Relaxed structures: Ru4Al3B2

One point defect at a time was put into Ru4Al3B2: Al vacancy (next to 8 Ru); Al vacancy (next to 4 Al, 2 B and 8 Ru); C interstitial. The perfect cell has 36 atoms. Its lattice was held, and the atoms relaxed.

Ru4Al3B2 (P4/mmm), relaxed in r2SCAN:
{"group": "P4/mmm", "cell": {"a": 8.481, "c": 2.929}, "sites": [["Al", "1b", 0, 0, 0.5], ["Al", "1d", 0.5, 0.5, 0.5], ["Al", "4o", 0.1539, 0.5, 0.5], ["B", "4k", 0.1944, 0.1944, 0.5], ["Ru", "4j", 0.3238, 0.3238, 0], ["Ru", "4l", 0, 0.2548, 0]]}

Ru4Al3B2 (P4/mmm), relaxed in PBEsol:
{"group": "P4/mmm", "cell": {"a": 8.465, "c": 2.917}, "sites": [["Al", "1b", 0, 0, 0.5], ["Al", "1d", 0.5, 0.5, 0.5], ["Al", "4o", 0.1533, 0.5, 0.5], ["B", "4k", 0.1939, 0.1939, 0.5], ["Ru", "4j", 0.3236, 0.3236, 0], ["Ru", "4l", 0, 0.2554, 0]]}

Ru4Al3B2 (P4/mmm), relaxed in r2SCAN+D3(BJ)-ATM:
{"group": "P4/mmm", "cell": {"a": 8.46, "c": 2.922}, "sites": [["Al", "1b", 0, 0, 0.5], ["Al", "1d", 0.5, 0.5, 0.5], ["Al", "4o", 0.1536, 0.5, 0.5], ["B", "4k", 0.1944, 0.1944, 0.5], ["Ru", "4j", 0.324, 0.324, 0], ["Ru", "4l", 0, 0.255, 0]]}

A neutral Al vacancy (next to 8 Ru) in Ru4Al3B2 (P4/mmm), 36-atom cell, relaxed in r2SCAN:
{"group": "P4/mmm", "cell": {"a": 8.481, "c": 5.858}, "sites": [["Al", "1a", 0, 0, 0], ["Al", "1b", 0, 0, 0.5], ["Al", "1d", 0.5, 0.5, 0.5], ["Al", "4n", 0.1551, 0.5, 0], ["Al", "4o", 0.154, 0.5, 0.5], ["B", "4j", 0.1968, 0.1968, 0], ["B", "4k", 0.1995, 0.1995, 0.5], ["Ru", "8r", 0.3261, 0.3261, 0.249], ["Ru", "8s", 0, 0.2543, 0.2502]]}

A neutral Al vacancy (next to 8 Ru) in Ru4Al3B2 (P4/mmm), 36-atom cell, relaxed in PBEsol:
{"group": "P4/mmm", "cell": {"a": 8.465, "c": 5.834}, "sites": [["Al", "1a", 0, 0, 0], ["Al", "1b", 0, 0, 0.5], ["Al", "1d", 0.5, 0.5, 0.5], ["Al", "4n", 0.1546, 0.5, 0], ["Al", "4o", 0.1536, 0.5, 0.5], ["B", "4j", 0.1961, 0.1961, 0], ["B", "4k", 0.1988, 0.1988, 0.5], ["Ru", "8r", 0.3262, 0.3262, 0.2485], ["Ru", "8s", 0, 0.2557, 0.2502]]}

A neutral Al vacancy (next to 8 Ru) in Ru4Al3B2 (P4/mmm), 36-atom cell, relaxed in r2SCAN+D3(BJ)-ATM:
{"group": "P4/mmm", "cell": {"a": 8.46, "c": 5.845}, "sites": [["Al", "1a", 0, 0, 0], ["Al", "1b", 0, 0, 0.5], ["Al", "1d", 0.5, 0.5, 0.5], ["Al", "4n", 0.1548, 0.5, 0], ["Al", "4o", 0.1539, 0.5, 0.5], ["B", "4j", 0.1969, 0.1969, 0], ["B", "4k", 0.1997, 0.1997, 0.5], ["Ru", "8r", 0.3264, 0.3264, 0.2487], ["Ru", "8s", 0, 0.2546, 0.2502]]}

A neutral Al vacancy (next to 4 Al, 2 B and 8 Ru) in Ru4Al3B2 (P4/mmm), 36-atom cell, relaxed in r2SCAN:
{"group": "Pmm2", "cell": {"a": 5.858, "b": 8.481, "c": 8.481}, "sites": [["Al", "1a", 0, 0, 0.0001], ["Al", "1b", 0, 0.5, 0.1232], ["Al", "1b", 0, 0.5, 0.5002], ["Al", "1c", 0.5, 0, 0.0008], ["Al", "1d", 0.5, 0.5, 0.1517], ["Al", "1d", 0.5, 0.5, 0.4995], ["Al", "1d", 0.5, 0.5, 0.8482], ["Al", "2g", 0, 0.1545, 0.5011], ["Al", "2h", 0.5, 0.1578, 0.5045], ["B", "2g", 0, 0.1944, 0.1936], ["B", "2g", 0, 0.1988, 0.8079], ["B", "2h", 0.5, 0.1933, 0.1966], ["B", "2h", 0.5, 0.1953, 0.8032], ["Ru", "2e", 0.2499, 0, 0.2574], ["Ru", "2e", 0.2501, 0, 0.7469], ["Ru", "4i", 0.2467, 0.3272, 0.6786], ["Ru", "4i", 0.2485, 0.3257, 0.3221], ["Ru", "4i", 0.2516, 0.2495, 0.0012]]}

A neutral Al vacancy (next to 4 Al, 2 B and 8 Ru) in Ru4Al3B2 (P4/mmm), 36-atom cell, relaxed in PBEsol:
{"group": "Pmm2", "cell": {"a": 5.834, "b": 8.465, "c": 8.465}, "sites": [["Al", "1a", 0, 0, 0.0003], ["Al", "1b", 0, 0.5, 0.1181], ["Al", "1b", 0, 0.5, 0.5007], ["Al", "1c", 0.5, 0, 0.001], ["Al", "1d", 0.5, 0.5, 0.1517], ["Al", "1d", 0.5, 0.5, 0.4999], ["Al", "1d", 0.5, 0.5, 0.8495], ["Al", "2g", 0, 0.154, 0.5012], ["Al", "2h", 0.5, 0.1573, 0.504], ["B", "2g", 0, 0.1937, 0.1935], ["B", "2g", 0, 0.1979, 0.8085], ["B", "2h", 0.5, 0.1931, 0.1965], ["B", "2h", 0.5, 0.195, 0.8039], ["Ru", "2e", 0.2499, 0, 0.2578], ["Ru", "2e", 0.25, 0, 0.7465], ["Ru", "4i", 0.2466, 0.3272, 0.6792], ["Ru", "4i", 0.2481, 0.326, 0.3218], ["Ru", "4i", 0.2515, 0.2502, 0.0012]]}

A neutral Al vacancy (next to 4 Al, 2 B and 8 Ru) in Ru4Al3B2 (P4/mmm), 36-atom cell, relaxed in r2SCAN+D3(BJ)-ATM:
{"group": "Pmm2", "cell": {"a": 5.845, "b": 8.46, "c": 8.46}, "sites": [["Al", "1a", 0, 0, 0.0001], ["Al", "1b", 0, 0.5, 0.1222], ["Al", "1b", 0, 0.5, 0.5], ["Al", "1c", 0.5, 0, 0.0008], ["Al", "1d", 0.5, 0.5, 0.1517], ["Al", "1d", 0.5, 0.5, 0.4994], ["Al", "1d", 0.5, 0.5, 0.8488], ["Al", "2g", 0, 0.1543, 0.5012], ["Al", "2h", 0.5, 0.1576, 0.5046], ["B", "2g", 0, 0.1944, 0.1936], ["B", "2g", 0, 0.1988, 0.8078], ["B", "2h", 0.5, 0.1934, 0.1966], ["B", "2h", 0.5, 0.1954, 0.8031], ["Ru", "2e", 0.25, 0, 0.2575], ["Ru", "2e", 0.2501, 0, 0.7466], ["Ru", "4i", 0.2466, 0.3276, 0.6786], ["Ru", "4i", 0.2484, 0.3258, 0.3223], ["Ru", "4i", 0.2515, 0.2497, 0.0011]]}

A neutral C interstitial in Ru4Al3B2 (P4/mmm), 36-atom cell, relaxed in r2SCAN:
{"group": "Pmmm", "cell": {"a": 5.858, "b": 8.481, "c": 8.481}, "sites": [["Al", "2i", 0.2553, 0, 0], ["Al", "2l", 0.2488, 0.5, 0.5], ["Al", "4x", 0.2478, 0.5, 0.153], ["Al", "4z", 0.2655, 0.1554, 0.5], ["B", "8A", 0.2527, 0.1953, 0.1927], ["C", "1c", 0, 0, 0.5], ["Ru", "2m", 0, 0.2524, 0], ["Ru", "2o", 0.5, 0.2578, 0], ["Ru", "2q", 0, 0, 0.2426], ["Ru", "2s", 0.5, 0, 0.2493], ["Ru", "4u", 0, 0.3228, 0.3219], ["Ru", "4v", 0.5, 0.3248, 0.3232]]}

A neutral C interstitial in Ru4Al3B2 (P4/mmm), 36-atom cell, relaxed in PBEsol:
{"group": "Pmmm", "cell": {"a": 5.834, "b": 8.465, "c": 8.465}, "sites": [["Al", "2i", 0.2552, 0, 0], ["Al", "2l", 0.2489, 0.5, 0.5], ["Al", "4x", 0.2479, 0.5, 0.1525], ["Al", "4z", 0.2659, 0.1554, 0.5], ["B", "8A", 0.2527, 0.1947, 0.1923], ["C", "1c", 0, 0, 0.5], ["Ru", "2m", 0, 0.2529, 0], ["Ru", "2o", 0.5, 0.2584, 0], ["Ru", "2q", 0, 0, 0.2449], ["Ru", "2s", 0.5, 0, 0.2508], ["Ru", "4u", 0, 0.3227, 0.3218], ["Ru", "4v", 0.5, 0.3248, 0.3229]]}

A neutral C interstitial in Ru4Al3B2 (P4/mmm), 36-atom cell, relaxed in r2SCAN+D3(BJ)-ATM:
{"group": "Pmmm", "cell": {"a": 5.845, "b": 8.46, "c": 8.46}, "sites": [["Al", "2i", 0.2554, 0, 0], ["Al", "2l", 0.2488, 0.5, 0.5], ["Al", "4x", 0.2477, 0.5, 0.1529], ["Al", "4z", 0.2659, 0.1552, 0.5], ["B", "8A", 0.2527, 0.1954, 0.1927], ["C", "1c", 0, 0, 0.5], ["Ru", "2m", 0, 0.2527, 0], ["Ru", "2o", 0.5, 0.258, 0], ["Ru", "2q", 0, 0, 0.2428], ["Ru", "2s", 0.5, 0, 0.2496], ["Ru", "4u", 0, 0.3228, 0.3221], ["Ru", "4v", 0.5, 0.325, 0.3233]]}
